Relaxed structures from a DFT study of F on O's site in ZrO2 (P21/c); threefold O site

They can include metastable forms, forms that only their symmetry keeps from distorting, and reference structures, such as a clean host or a free molecule. Many lattices were held, and may come from another functional.

A supercell with the defect (1 F, 47 O and 24 Zr atoms, charge +1), relaxed in r2SCAN:
72
Lattice="6.0116 -5.229 -5.2649 6.0116 5.229 -5.2649 9.4467 0 5.2437" pbc="T T T"
Zr 12.899 0.179 -9.07
O 11.453 1.359 -7.983
O 11.868 -1.318 -7.789
O 8.547 0.884 -7.078
F 13.72 0.881 -7.038
Zr 15.538 -0.276 -6.784
Zr 10.267 -0.222 -6.787
Zr 7.336 -2.824 -6.361
Zr 7.347 2.395 -6.38
O 9.08 -1.748 -6.084
O 14.239 -1.694 -6.088
O 9.073 3.504 -6.068
O 16.085 1.246 -5.395
O 10.905 1.283 -5.378
O 11.407 -1.262 -5.162
O 16.595 -1.283 -5.167
O 6.256 3.962 -5.165
O 6.253 -1.273 -5.141
O 13.254 1.72 -4.495
O 8.081 -3.49 -4.41
O 8.082 1.764 -4.439
Zr 9.822 -2.396 -4.163
Zr 14.992 -2.39 -4.17
Zr 9.799 2.831 -4.154
Zr 14.983 2.817 -4.182
Zr 6.911 0.226 -3.737
Zr 12.067 0.211 -3.747
Zr 17.24 0.221 -3.745
O 8.649 -0.856 -3.467
O 13.804 -0.88 -3.457
O 18.98 -0.862 -3.466
O 8.645 4.385 -3.413
O 10.493 1.341 -2.754
O 15.656 1.342 -2.769
O 10.482 -3.895 -2.749
O 5.337 1.368 -2.744
O 10.975 -1.352 -2.532
O 5.803 -1.31 -2.513
O 16.143 -1.344 -2.535
O 10.998 3.869 -2.528
O 12.814 -4.358 -1.84
O 2.495 0.877 -1.809
O 7.668 0.878 -1.814
O 12.833 0.863 -1.838
Zr 4.22 -0.185 -1.535
Zr 9.398 -0.22 -1.545
Zr 14.563 -0.223 -1.546
Zr 11.645 -2.823 -1.116
Zr 6.409 -2.727 -1.057
Zr 6.496 2.411 -1.113
Zr 11.662 2.362 -1.114
O 8.213 -1.782 -0.865
O 13.377 -1.743 -0.826
O 13.379 3.478 -0.841
O 15.207 -3.971 -0.137
O 4.916 1.277 -0.117
O 10.066 1.263 -0.128
O 15.223 1.27 -0.139
O 5.393 -1.27 0.106
O 10.531 -1.281 0.094
O 12.403 -3.487 0.805
O 12.398 1.731 0.803
O 7.248 1.755 0.8
Zr 14.126 -2.389 1.092
Zr 14.119 2.826 1.081
Zr 6.071 0.245 1.51
Zr 11.191 0.212 1.509
O 7.785 -0.879 1.775
O 12.93 -0.872 1.797
O 9.624 1.349 2.501
O 10.111 -1.348 2.722
Zr 8.533 -0.222 3.7

A supercell with the defect (1 F, 95 O and 48 Zr atoms, charge +1), relaxed in r2SCAN:
144
Lattice="-4.2939 10.4579 -5.2507 -4.2939 -10.4579 -5.2507 -6.8705 0 10.5227" pbc="T T T"
Zr -7.71 0.172 -9.044
O -9.154 1.355 -7.958
O -8.749 -1.326 -7.763
O -6.928 -4.349 -7.056
F -6.895 0.868 -7.004
Zr -10.35 -0.218 -6.766
Zr -8.106 -2.826 -6.349
Zr -8.189 2.498 -6.295
O -6.377 -1.696 -6.061
O -6.382 3.436 -6.105
O -4.542 -9.203 -5.366
O -4.533 -3.963 -5.361
O -4.537 1.243 -5.368
O -9.7 1.276 -5.353
O -4.537 6.493 -5.367
O -9.203 -1.261 -5.132
O -7.362 1.729 -4.458
O -7.357 -3.475 -4.433
O -7.37 6.987 -4.415
Zr -5.627 -7.621 -4.142
Zr -10.783 -2.393 -4.139
Zr -5.629 -2.391 -4.141
Zr -5.629 2.823 -4.149
Zr -5.636 8.051 -4.149
Zr -8.55 -5.003 -3.729
Zr -3.393 -5.009 -3.722
Zr -8.547 0.216 -3.712
Zr -3.385 0.222 -3.719
Zr -3.394 5.444 -3.727
Zr -8.544 5.457 -3.705
O -6.809 4.356 -3.457
O -6.812 -6.088 -3.448
O -11.962 -0.864 -3.431
O -6.811 -0.869 -3.432
O -10.123 -3.879 -2.731
O -4.97 -3.871 -2.731
O -10.122 1.347 -2.723
O -4.967 1.352 -2.737
O -4.963 6.585 -2.736
O -4.504 -6.548 -2.501
O -9.638 -1.341 -2.498
O -4.48 -1.34 -2.512
O -9.634 3.884 -2.505
O -4.481 3.888 -2.51
O -2.652 -4.38 -1.788
O -7.804 -4.349 -1.803
O -12.957 0.861 -1.774
O -7.789 0.875 -1.799
O -2.643 0.865 -1.803
O -7.789 6.097 -1.8
Zr -6.088 -5.422 -1.523
Zr -11.215 -0.215 -1.506
Zr -6.057 -0.217 -1.514
Zr -6.053 5.011 -1.52
Zr -8.982 -2.822 -1.085
Zr -3.825 -2.831 -1.098
Zr -8.971 2.401 -1.09
Zr -3.818 2.401 -1.096
Zr -8.974 7.628 -1.089
O -7.233 -6.974 -0.809
O -2.079 -1.761 -0.829
O -12.401 -1.74 -0.793
O -7.239 -1.744 -0.807
O -7.233 3.485 -0.815
O -2.079 3.48 -0.815
O -7.231 8.713 -0.819
O -10.555 -3.955 -0.099
O -5.396 -3.967 -0.099
O -10.545 1.271 -0.095
O -5.385 1.27 -0.104
O -10.545 6.494 -0.097
O -5.388 6.502 -0.112
O -10.064 -6.495 0.126
O -4.907 -6.505 0.118
O -10.073 -1.266 0.134
O -4.908 -1.271 0.12
O -10.065 3.957 0.127
O -4.909 3.963 0.117
O -8.232 -8.709 0.84
O -13.383 -3.476 0.841
O -8.225 -3.481 0.838
O -3.056 1.747 0.83
O -8.217 1.751 0.833
O -8.222 6.978 0.832
O -13.392 1.736 0.884
Zr -6.512 -7.631 1.126
Zr -11.651 -2.4 1.116
Zr -6.487 -2.395 1.114
Zr -11.644 2.824 1.123
Zr -6.479 2.836 1.111
Zr -9.406 -5.012 1.535
Zr -9.387 0.226 1.528
Zr -4.246 0.219 1.531
Zr -9.398 5.441 1.534
O -7.668 -6.096 1.82
O -7.66 -0.861 1.814
O -2.488 -0.85 1.803
O -12.82 4.365 1.818
O -7.662 4.362 1.814
O -12.823 -0.851 1.867
O -10.974 -3.885 2.529
O -5.826 -3.882 2.53
O -10.987 1.326 2.537
O -5.818 1.347 2.524
O -10.979 6.562 2.529
O -5.334 -1.343 2.748
O -5.336 3.886 2.747
O -10.496 -6.58 2.761
O -10.471 -1.364 2.763
O -10.496 3.871 2.752
O -10.495 9.102 2.752
O -8.652 -4.388 3.47
O -8.661 0.856 3.467
O -3.483 0.878 3.451
O -8.651 6.091 3.461
Zr -6.91 -5.456 3.747
Zr -12.069 -5.446 3.748
Zr -6.913 -0.219 3.742
Zr -12.072 5.006 3.74
Zr -6.911 5.011 3.738
Zr -11.944 -0.281 3.765
Zr -9.836 -8.06 4.172
Zr -9.804 -2.867 4.175
Zr -9.825 2.399 4.168
Zr -4.681 2.398 4.158
Zr -9.83 7.61 4.157
O -8.082 -1.763 4.44
O -8.094 3.479 4.442
O -8.095 -6.995 4.451
O -6.255 1.269 5.151
O -10.923 -6.504 5.395
O -10.895 -1.285 5.38
O -5.766 -1.269 5.377
O -10.942 3.952 5.381
O -10.924 9.187 5.371
O -9.076 -3.486 6.1
O -9.091 1.759 6.096
Zr -7.336 -2.402 6.368
Zr -7.345 2.833 6.371
Zr -5.114 0.214 6.793
O -8.521 -0.863 7.063
O -8.526 4.367 7.073
O -6.687 1.344 7.781
Zr -7.784 -0.223 8.981

A supercell with the defect (1 F, 47 O and 24 Zr atoms, charge +1), relaxed in HSE06:
72
Lattice="5.9601 -5.2327 -5.182 5.9601 5.2327 -5.182 9.4124 0 5.2144" pbc="T T T"
Zr 12.796 0.175 -8.921
O 11.362 1.36 -7.842
O 11.775 -1.325 -7.664
O 8.452 0.849 -6.937
F 13.595 0.84 -6.868
Zr 15.429 -0.275 -6.653
Zr 10.185 -0.22 -6.673
Zr 7.274 -2.825 -6.259
Zr 7.284 2.397 -6.278
O 9.028 -1.784 -6.007
O 14.16 -1.733 -5.993
O 9.022 3.47 -5.992
O 15.976 1.24 -5.267
O 10.828 1.278 -5.27
O 6.199 -1.272 -5.067
O 11.324 -1.26 -5.071
O 16.484 -1.282 -5.057
O 6.202 3.968 -5.093
O 13.14 1.758 -4.362
O 8.001 -3.467 -4.305
O 7.998 1.795 -4.332
Zr 9.751 -2.404 -4.082
Zr 14.893 -2.397 -4.07
Zr 9.727 2.827 -4.073
Zr 14.884 2.814 -4.082
Zr 6.86 0.22 -3.668
Zr 11.986 0.206 -3.658
Zr 17.131 0.216 -3.639
O 8.608 -0.828 -3.422
O 13.737 -0.847 -3.397
O 18.884 -0.83 -3.387
O 8.602 4.415 -3.367
O 10.415 -3.896 -2.673
O 10.423 1.344 -2.676
O 15.558 1.345 -2.673
O 5.297 1.37 -2.685
O 10.903 -1.36 -2.473
O 16.043 -1.352 -2.458
O 5.76 -1.319 -2.472
O 10.926 3.865 -2.469
O 2.451 0.84 -1.75
O 12.713 -4.399 -1.745
O 7.596 0.842 -1.738
O 12.729 0.824 -1.74
Zr 4.19 -0.185 -1.505
Zr 9.338 -0.219 -1.496
Zr 14.474 -0.222 -1.479
Zr 11.576 -2.824 -1.061
Zr 6.456 2.413 -1.076
Zr 11.593 2.366 -1.059
Zr 6.371 -2.726 -1.021
O 8.183 -1.818 -0.853
O 13.322 -1.783 -0.799
O 13.323 3.444 -0.812
O 15.121 -3.98 -0.075
O 4.888 1.272 -0.091
O 10.009 1.257 -0.083
O 15.137 1.264 -0.076
O 5.36 -1.266 0.117
O 10.471 -1.28 0.12
O 7.187 1.789 0.844
O 12.313 -3.457 0.866
O 12.309 1.765 0.865
Zr 14.049 -2.396 1.125
Zr 14.043 2.823 1.115
Zr 6.043 0.241 1.513
Zr 11.135 0.206 1.531
O 7.77 -0.847 1.754
O 12.885 -0.841 1.793
O 9.579 1.352 2.513
O 10.063 -1.356 2.716
Zr 8.496 -0.221 3.684

A supercell with the defect (1 F, 47 O and 24 Zr atoms, charge +1), relaxed in PBEsol:
72
Lattice="5.9911 -5.2155 -5.237 5.9911 5.2155 -5.237 9.3928 0 5.191" pbc="T T T"
Zr 12.844 0.184 -9.024
O 11.402 1.354 -7.936
O 11.829 -1.32 -7.761
O 8.507 0.861 -7.023
F 13.653 0.855 -6.991
Zr 15.478 -0.281 -6.763
Zr 10.232 -0.229 -6.757
Zr 7.304 -2.826 -6.325
Zr 7.315 2.38 -6.344
O 9.052 -1.764 -6.072
O 14.188 -1.71 -6.085
O 9.047 3.472 -6.058
O 16.006 1.239 -5.373
O 10.854 1.274 -5.349
O 11.366 -1.26 -5.152
O 16.532 -1.281 -5.163
O 6.237 -1.27 -5.122
O 6.24 3.952 -5.148
O 13.187 1.735 -4.463
O 8.04 -3.468 -4.378
O 8.039 1.775 -4.403
Zr 9.785 -2.387 -4.152
Zr 14.932 -2.379 -4.167
Zr 14.923 2.814 -4.177
Zr 9.762 2.828 -4.142
Zr 6.877 0.228 -3.719
Zr 12.007 0.214 -3.737
Zr 17.155 0.224 -3.744
O 13.751 -0.86 -3.473
O 8.62 -0.839 -3.473
O 18.902 -0.843 -3.489
O 8.615 4.387 -3.419
O 15.575 1.338 -2.766
O 10.428 -3.885 -2.739
O 10.438 1.337 -2.742
O 5.308 1.363 -2.724
O 16.075 -1.345 -2.551
O 10.932 -1.353 -2.54
O 5.786 -1.312 -2.513
O 10.955 3.854 -2.537
O 12.745 -4.368 -1.829
O 12.762 0.837 -1.825
O 2.475 0.853 -1.783
O 7.624 0.854 -1.795
Zr 9.359 -0.227 -1.55
Zr 14.499 -0.231 -1.56
Zr 4.207 -0.194 -1.533
Zr 11.584 -2.824 -1.124
Zr 6.376 -2.728 -1.057
Zr 11.601 2.349 -1.123
Zr 6.46 2.396 -1.113
O 8.183 -1.797 -0.888
O 13.322 -1.761 -0.86
O 13.324 3.448 -0.873
O 15.123 -3.964 -0.153
O 15.141 1.262 -0.154
O 4.884 1.27 -0.116
O 10.009 1.256 -0.135
O 5.37 -1.264 0.09
O 10.487 -1.277 0.068
O 12.331 -3.46 0.797
O 12.328 1.743 0.797
O 7.203 1.767 0.801
Zr 14.054 2.823 1.049
Zr 14.06 -2.38 1.06
Zr 6.033 0.248 1.491
Zr 11.129 0.215 1.482
O 7.753 -0.86 1.733
O 12.873 -0.853 1.745
O 9.566 1.346 2.476
O 10.065 -1.35 2.677
Zr 8.49 -0.23 3.658
